Relaxed structures: Ti5Se4

In Ti5Se4, one Ti atom in 15 (12-fold site) was replaced by Li, Fe or Pt. All runs used one cell of 27 atoms, in which the atoms and the lattice relaxed.

Li substituting for Ti (12-fold site) in Ti5Se4 (I4/m), 1 in 15, relaxed in r2SCAN:
{"group": "I4/m", "cell": {"a": 9.622, "c": 10.61}, "sites": [["Li", "2a", 0, 0, 0], ["Se", "8h", 0.0597, 0.2659, 0], ["Se", "16i", 0.0601, 0.2726, 0.3346], ["Ti", "4e", 0, 0, 0.3395], ["Ti", "8h", 0.1274, 0.8043, 0.5], ["Ti", "16i", 0.1253, 0.8074, 0.1711]]}

Li substituting for Ti (12-fold site) in Ti5Se4 (I4/m), 1 in 15, relaxed in PBEsol:
{"group": "I4/m", "cell": {"a": 9.542, "c": 10.383}, "sites": [["Li", "2a", 0, 0, 0], ["Se", "8h", 0.0576, 0.27, 0], ["Se", "16i", 0.058, 0.2742, 0.3342], ["Ti", "4e", 0, 0, 0.3384], ["Ti", "8h", 0.1288, 0.8045, 0.5], ["Ti", "16i", 0.1268, 0.8069, 0.1697]]}

Li substituting for Ti (12-fold site) in Ti5Se4 (I4/m), 1 in 15, relaxed in r2SCAN+rVV10:
{"group": "I4/m", "cell": {"a": 9.581, "c": 10.561}, "sites": [["Li", "2a", 0, 0, 0], ["Se", "8h", 0.0586, 0.2673, 0], ["Se", "16i", 0.0591, 0.2739, 0.3346], ["Ti", "4e", 0, 0, 0.3395], ["Ti", "8h", 0.1283, 0.8042, 0.5], ["Ti", "16i", 0.126, 0.8074, 0.1708]]}

Fe substituting for Ti (12-fold site) in Ti5Se4 (I4/m), 1 in 15, spin-polarized, relaxed in r2SCAN:
{"group": "I4/m", "cell": {"a": 9.646, "c": 10.473}, "sites": [["Fe", "2a", 0, 0, 0], ["Se", "8h", 0.0597, 0.2773, 0], ["Se", "16i", 0.0609, 0.2706, 0.3322], ["Ti", "4e", 0, 0, 0.3336], ["Ti", "8h", 0.1263, 0.8061, 0.5], ["Ti", "16i", 0.123, 0.8088, 0.1618]]}

Fe substituting for Ti (12-fold site) in Ti5Se4 (I4/m), 1 in 15, spin-polarized, relaxed in PBEsol:
{"group": "I4/m", "cell": {"a": 9.539, "c": 10.266}, "sites": [["Fe", "2a", 0, 0, 0], ["Se", "8h", 0.0572, 0.2786, 0], ["Se", "16i", 0.0582, 0.2733, 0.3324], ["Ti", "4e", 0, 0, 0.3336], ["Ti", "8h", 0.1285, 0.8057, 0.5], ["Ti", "16i", 0.1251, 0.8087, 0.1622]]}

Fe substituting for Ti (12-fold site) in Ti5Se4 (I4/m), 1 in 15, spin-polarized, relaxed in r2SCAN+rVV10:
{"group": "I4/m", "cell": {"a": 9.599, "c": 10.424}, "sites": [["Fe", "2a", 0, 0, 0], ["Se", "8h", 0.0584, 0.2786, 0], ["Se", "16i", 0.0597, 0.2719, 0.3322], ["Ti", "4e", 0, 0, 0.3335], ["Ti", "8h", 0.1274, 0.8061, 0.5], ["Ti", "16i", 0.1241, 0.8088, 0.1618]]}

Pt substituting for Ti (12-fold site) in Ti5Se4 (I4/m), 1 in 15, relaxed in r2SCAN:
{"group": "I4/m", "cell": {"a": 9.751, "c": 10.296}, "sites": [["Pt", "2a", 0, 0, 0], ["Se", "8h", 0.063, 0.3001, 0], ["Se", "16i", 0.0625, 0.2652, 0.3286], ["Ti", "4e", 0, 0, 0.3199], ["Ti", "8h", 0.1234, 0.8089, 0.5], ["Ti", "16i", 0.1244, 0.8053, 0.1516]]}

Pt substituting for Ti (12-fold site) in Ti5Se4 (I4/m), 1 in 15, relaxed in PBEsol:
{"group": "I4/m", "cell": {"a": 9.644, "c": 10.109}, "sites": [["Pt", "2a", 0, 0, 0], ["Se", "8h", 0.0607, 0.3002, 0], ["Se", "16i", 0.0594, 0.2684, 0.3292], ["Ti", "4e", 0, 0, 0.3221], ["Ti", "8h", 0.1255, 0.8085, 0.5], ["Ti", "16i", 0.1264, 0.8049, 0.1544]]}

Pt substituting for Ti (12-fold site) in Ti5Se4 (I4/m), 1 in 15, relaxed in r2SCAN+rVV10:
{"group": "I4/m", "cell": {"a": 9.705, "c": 10.25}, "sites": [["Pt", "2a", 0, 0, 0], ["Se", "8h", 0.0617, 0.3014, 0], ["Se", "16i", 0.0614, 0.2666, 0.3285], ["Ti", "4e", 0, 0, 0.3202], ["Ti", "8h", 0.1243, 0.8089, 0.5], ["Ti", "16i", 0.1252, 0.8051, 0.152]]}
